Relaxed structures: AgAlTe2

In AgAlTe2, one Al atom in 8 was replaced by Ti, Co or As. All runs used one cell of 32 atoms, in which the atoms and the lattice relaxed.

Ti substituting for Al in AgAlTe2 (I-42d), 1 in 8, spin-polarized, relaxed in r2SCAN:
{"group": "I-4", "cell": {"a": 9.036, "c": 24.257}, "sites": [["Ag", "4e", 0, 0, 0.251], ["Ag", "4f", 0, 0.5, 0.5032], ["Ag", "8g", 0.249, 0.7504, 0.3752], ["Al", "2a", 0, 0, 0], ["Al", "2b", 0, 0, 0.5], ["Al", "2c", 0, 0.5, 0.25], ["Al", "8g", 0.2451, 0.2535, 0.3762], ["Te", "8g", 0.0084, 0.2419, 0.4393], ["Te", "8g", 0.0101, 0.739, 0.1878], ["Te", "8g", 0.0125, 0.2365, 0.9367], ["Te", "8g", 0.0148, 0.7415, 0.6852], ["Ti", "2d", 0, 0.5, 0.75]]}

Ti substituting for Al in AgAlTe2 (I-42d), 1 in 8, spin-polarized, relaxed in PBEsol:
{"group": "I-4", "cell": {"a": 8.914, "c": 24.181}, "sites": [["Ag", "4e", 0, 0, 0.251], ["Ag", "4f", 0, 0.5, 0.5028], ["Ag", "8g", 0.2489, 0.2493, 0.6251], ["Al", "2a", 0, 0, 0], ["Al", "2b", 0, 0, 0.5], ["Al", "2c", 0, 0.5, 0.25], ["Al", "8g", 0.2452, 0.2532, 0.376], ["Te", "8g", 0.005, 0.2446, 0.4391], ["Te", "8g", 0.007, 0.7422, 0.1879], ["Te", "8g", 0.0093, 0.2398, 0.9366], ["Te", "8g", 0.0121, 0.7427, 0.6861], ["Ti", "2d", 0, 0.5, 0.75]]}

Co substituting for Al in AgAlTe2 (I-42d), 1 in 8, spin-polarized, relaxed in r2SCAN:
{"group": "I-4", "cell": {"a": 8.96, "c": 24.296}, "sites": [["Ag", "4e", 0, 0, 0.2537], ["Ag", "4f", 0, 0.5, 0.5008], ["Ag", "8g", 0.2478, 0.248, 0.6256], ["Al", "2a", 0, 0, 0], ["Al", "2b", 0, 0, 0.5], ["Al", "2c", 0, 0.5, 0.25], ["Al", "8g", 0.2471, 0.7499, 0.6257], ["Co", "2d", 0, 0.5, 0.75], ["Te", "8g", 0.0098, 0.7327, 0.6885], ["Te", "8g", 0.0099, 0.2388, 0.937], ["Te", "8g", 0.0111, 0.24, 0.4377], ["Te", "8g", 0.0113, 0.7411, 0.1881]]}

Co substituting for Al in AgAlTe2 (I-42d), 1 in 8, spin-polarized, relaxed in PBEsol:
{"group": "I-4", "cell": {"a": 8.833, "c": 24.163}, "sites": [["Ag", "4e", 0, 0, 0.2544], ["Ag", "4f", 0, 0.5, 0.0003], ["Ag", "8g", 0.2479, 0.248, 0.6261], ["Al", "2a", 0, 0, 0], ["Al", "2b", 0, 0, 0.5], ["Al", "2c", 0, 0.5, 0.25], ["Al", "8g", 0.2448, 0.7479, 0.6263], ["Co", "2d", 0, 0.5, 0.75], ["Te", "8g", 0.0055, 0.7291, 0.6904], ["Te", "8g", 0.0061, 0.2426, 0.9372], ["Te", "8g", 0.0089, 0.2419, 0.4368], ["Te", "8g", 0.0091, 0.7449, 0.1883]]}

As substituting for Al in AgAlTe2 (I-42d), 1 in 8, relaxed in r2SCAN:
{"group": "I-4", "cell": {"a": 9.079, "c": 24.196}, "sites": [["Ag", "4e", 0, 0, 0.2498], ["Ag", "4f", 0, 0.5, 0.503], ["Ag", "8g", 0.2435, 0.2509, 0.1235], ["Al", "2a", 0, 0, 0], ["Al", "2b", 0, 0, 0.5], ["Al", "2c", 0, 0.5, 0.25], ["Al", "8g", 0.2456, 0.2505, 0.3762], ["As", "2d", 0, 0.5, 0.75], ["Te", "8g", 0.0086, 0.7509, 0.6831], ["Te", "8g", 0.0098, 0.2416, 0.4396], ["Te", "8g", 0.0131, 0.2366, 0.9369], ["Te", "8g", 0.0138, 0.7383, 0.1877]]}

As substituting for Al in AgAlTe2 (I-42d), 1 in 8, relaxed in PBEsol:
{"group": "I-4", "cell": {"a": 8.959, "c": 24.125}, "sites": [["Ag", "4e", 0, 0, 0.2499], ["Ag", "4f", 0, 0.5, 0.5027], ["Ag", "8g", 0.2431, 0.2509, 0.1237], ["Al", "2a", 0, 0, 0], ["Al", "2b", 0, 0, 0.5], ["Al", "2c", 0, 0.5, 0.25], ["Al", "8g", 0.2461, 0.2499, 0.3761], ["As", "2d", 0, 0.5, 0.75], ["Te", "8g", 0.005, 0.7529, 0.6834], ["Te", "8g", 0.007, 0.2443, 0.4394], ["Te", "8g", 0.0097, 0.2397, 0.9369], ["Te", "8g", 0.0112, 0.7415, 0.1877]]}
